Relaxed structures: Ga4AsN3

In Ga4AsN3, one Ga atom in 16 was replaced by Sn or Pb. All runs used one cell of 32 atoms, in which the atoms and the lattice relaxed.

Sn substituting for Ga in Ga4AsN3 (P-43m), 1 in 16, relaxed in PBEsol (VASP):
{"group": "R3m", "cell": {"a": 13.668, "c": 8.344}, "sites": [["As", "3a", 0, 0, 0.7332], ["As", "9b", 0.0018, 0.5009, 0.7497], ["Ga", "9b", 0, 0.5, 0.0243], ["Ga", "9b", 0.0935, 0.187, 0.6591], ["Ga", "9b", 0.1509, 0.0754, 0.331], ["Ga", "18c", 0.088, 0.4047, 0.6568], ["N", "9b", 0.0838, 0.1675, 0.418], ["N", "9b", 0.1762, 0.0881, 0.0849], ["N", "18c", 0.0842, 0.4164, 0.4165], ["Sn", "3a", 0, 0, 0.0254]]}

Pb substituting for Ga in Ga4AsN3 (P-43m), 1 in 16, relaxed in PBEsol (VASP):
{"group": "R3m", "cell": {"a": 13.741, "c": 8.33}, "sites": [["As", "3a", 0, 0, 0.7291], ["As", "9b", 0.0036, 0.5018, 0.7489], ["Ga", "9b", 0.0002, 0.5001, 0.0235], ["Ga", "9b", 0.0935, 0.1869, 0.6603], ["Ga", "9b", 0.1529, 0.0765, 0.3317], ["Ga", "18c", 0.0864, 0.4027, 0.6569], ["N", "9b", 0.0836, 0.1673, 0.4175], ["N", "9b", 0.1879, 0.094, 0.0862], ["N", "18c", 0.0852, 0.416, 0.416], ["Pb", "3a", 0, 0, 0.0298]]}
